Computed properties of Au3Bi3In2Sn (P3m1)

Au3Bi3In2Sn was derived from Au3Ag3In2Sn (P3m1; itself made from AuIn2 by substitution) by replacing Ag by Bi.

How was it computed?
Structure relaxed by PBE in the program GPAW. Relaxed separately: the machine-learned potential SevenNet-0 and LDA (VASP).

Computing times, on virtual CPUs of a shared server
Method | k-points | One run
PBE (GPAW) | 8×8×3 | 2.8 min on 4 CPUs
LDA (VASP) | 8×8×3 | not given
r2SCAN+rVV10 (VASP) | 8×8×3 | not given
SevenNet-0 | n/a | under 1 s on 1 CPU
One run is the wall time to compute the 9-atom cell from scratch, at fixed geometry with those k-points, plus any analysis of its bands, orbitals and charges, which differs between methods.

The density of states is a broadened average over interpolated bands, and can be 20% or more from the value at the Fermi level itself.

Where are the atoms?
data_Au3Bi3In2Sn
_symmetry_space_group_name_H-M 'P3m1'
_symmetry_Int_Tables_number 156
_cell_length_a 4.818
_cell_length_b 4.818
_cell_length_c 12.273
_cell_angle_alpha 90
_cell_angle_beta 90
_cell_angle_gamma 120
loop_
_atom_site_label
_atom_site_fract_x
_atom_site_fract_y
_atom_site_fract_z
Bi1 0.6667 0.3333 0.4289
Bi2 0.3333 0.6667 0.0775
Bi3 0 0 0.244
In1 0.6667 0.3333 0.9109
In2 0.3333 0.6667 0.5921
Sn1 0 0 0.7475
Au1 0 0 0.9783
Au2 0.6667 0.3333 0.678
Au3 0.3333 0.6667 0.3427

What is known of its stability?
At 0 K, SevenNet-0 finds no imaginary vibration in a supercell of 36 atoms.

What does the calculation predict?
Property | Method and value
Formation energy (eV/atom) | PBE gives −0.117, SevenNet-0 gives −0.134, LDA gives −0.118
Volume per atom (Å³) | PBE gives 27.42, SevenNet-0 gives 27.73, LDA gives 25.45
Bulk modulus (GPa) | SevenNet-0 gives 53
Density of states at E_F (states/eV per atom) | PBE gives 0.43, LDA gives 0.37

It has no band gap in PBE.